Computed properties of WNbAsP (P3m1)

This crystal was derived from TaNbAsP (P3m1; itself made from TaP by substitution) by replacing Ta by W.

How was it computed?
We optimised the atoms and lattice with plane-wave PBEsol, keeping the symmetry. For comparison we relaxed it with the machine-learned potential PET-MAD-S 1.6.

Computing times, on virtual CPUs of a shared Intel Xeon (Granite Rapids) server
Method | k-points | One run
PBEsol | 13×13×6 | 42 s on 1 CPU
r2SCAN | 13×13×6 | 77 s on 1 CPU
PET-MAD-S 1.6 | n/a | under 1 s on 1 CPU
One run is the wall time to compute the 4-atom cell from scratch, at fixed geometry with those k-points, plus any analysis of its bands, orbitals and charges, which differs between methods.

The formation energy's elemental references include orthorhombic P. The plasma energy is the unscreened one, from the bands' slopes on the Fermi surface, which was sampled on a fine grid of its own, and not on the k-mesh. It is not the plasmon's energy, which is shifted by transitions between bands. Among metals that have been measured, Drude fits to optical data mostly come within 10% of such values for simple and noble metals. They are up to about 40% lower for transition metals and their compounds, and lower still for strongly correlated ones. The mean over directions is a root mean square. Spin-orbit coupling can matter with W: in tests on metals with 5d elements, it lowered the plasma energy by 5% typically and 17% at most. The resistivity is only the part that phonons cause in a perfect, ordered crystal, by the Boltzmann equation with harmonic phonons and no thermal expansion. In tests, half of 39 compounds measured 1.2 to 2 times PBEsol's, in part from their defects. A third measured more, carbides often several times as much, and a few somewhat less. Spin-orbit coupling is left out, and can matter with W: in tests with Ta, W, Re, Ir and Pt, leaving it out put the resistivity 4 to 36% low. The mean over directions is the inverse of the mean conductivity, and is near a polycrystal's value.

Where are the atoms?
data_WNbAsP
_symmetry_space_group_name_H-M 'P3m1'
_symmetry_Int_Tables_number 156
_cell_length_a 3.288
_cell_length_b 3.288
_cell_length_c 6.678
_cell_angle_alpha 90
_cell_angle_beta 90
_cell_angle_gamma 120
loop_
_atom_site_label
_atom_site_fract_x
_atom_site_fract_y
_atom_site_fract_z
P1 0.3333 0.6667 0.2439
As1 0.3333 0.6667 0.7562
Nb1 0 0 0.4888
W1 0 0 0.0111

What does the calculation predict?
Formation energy (eV/atom): PBEsol gives −0.590, PET-MAD-S 1.6 gives −0.571
Volume per atom (Å³): PBEsol gives 15.63, PET-MAD-S 1.6 gives 15.96
Resistivity from phonons at 300 K (mean over directions), in μΩ cm: PBEsol gives 17.3
Drude plasma energy (mean over directions), in eV: PBEsol gives 4.63

It has no band gap in PBEsol, and the states at the Fermi level are mainly Nb d and W d.

What is known of its stability?
At 0 K, PBEsol finds no imaginary vibration in a supercell of 72 atoms.